Relaxed structures: GaScO3

Films of GaScO3 with (100) faces were cut to different thicknesses. Each has the bulk's composition, and bare surfaces. Indices refer to the conventional cell of the ordered crystal (C2/m). The in-plane lattice was held at the bulk's, and all atoms relaxed.

The (100) surface of GaScO3 (C2/m), 6.3 Å film, relaxed in PBE (Quantum ESPRESSO):
10
Lattice="3.1937 0 0 0 6.0054 0 0 0 17.3815" pbc="T T F"
O 1.597 1.56 6.591
O 1.597 4.223 6.591
Sc 0 2.891 6.912
Ga 1.597 5.894 7.392
O 0 5.894 8.442
O 0 2.891 8.939
Ga 1.597 2.891 9.989
Sc 0 5.894 10.469
O 1.597 1.22 10.79
O 1.597 4.562 10.79

The (100) surface of GaScO3 (C2/m), 12.7 Å film, relaxed in PBE (Quantum ESPRESSO):
20
Lattice="3.1937 0 0 0 6.0054 0 0 0 23.7182" pbc="T T F"
O 1.597 1.536 6.63
O 1.597 4.218 6.603
Sc 0 2.882 6.881
Ga 1.597 5.874 7.466
O 0 5.857 8.516
O 0 2.911 8.912
Ga 1.597 2.865 9.919
Sc 0 5.919 10.61
O 1.597 1.208 10.727
O 1.597 4.458 10.891
O 0 5.717 12.827
O 0 2.962 12.991
Sc 1.597 4.257 13.108
Ga 0 1.305 13.799
O 1.597 1.259 14.807
O 1.597 4.319 15.202
Ga 0 4.302 16.252
Sc 1.597 1.288 16.837
O 0 2.634 17.088
O 0 5.958 17.115

The (100) surface of GaScO3 (C2/m), 19.0 Å film, relaxed in PBE (Quantum ESPRESSO):
30
Lattice="3.1937 0 0 0 6.0054 0 0 0 30.0549" pbc="T T F"
O 1.597 1.534 6.642
O 1.597 4.219 6.613
Sc 0 2.882 6.884
Ga 1.597 5.873 7.484
O 0 5.856 8.533
O 0 2.911 8.913
Ga 1.597 2.863 9.915
Sc 0 5.927 10.631
O 1.597 1.21 10.729
O 1.597 4.451 10.897
O 0 5.707 12.838
O 0 2.934 13.031
Sc 1.597 4.233 13.085
Ga 0 1.276 13.867
O 1.597 1.221 14.874
O 1.597 4.339 15.181
Ga 0 4.284 16.188
Sc 1.597 1.327 16.97
O 0 2.627 17.024
O 0 5.858 17.217
O 1.597 1.109 19.158
O 1.597 4.35 19.325
Sc 0 5.639 19.424
Ga 1.597 2.697 20.14
O 0 2.649 21.142
O 0 5.71 21.522
Ga 1.597 5.693 22.571
Sc 0 2.678 23.171
O 1.597 1.341 23.442
O 1.597 4.026 23.413
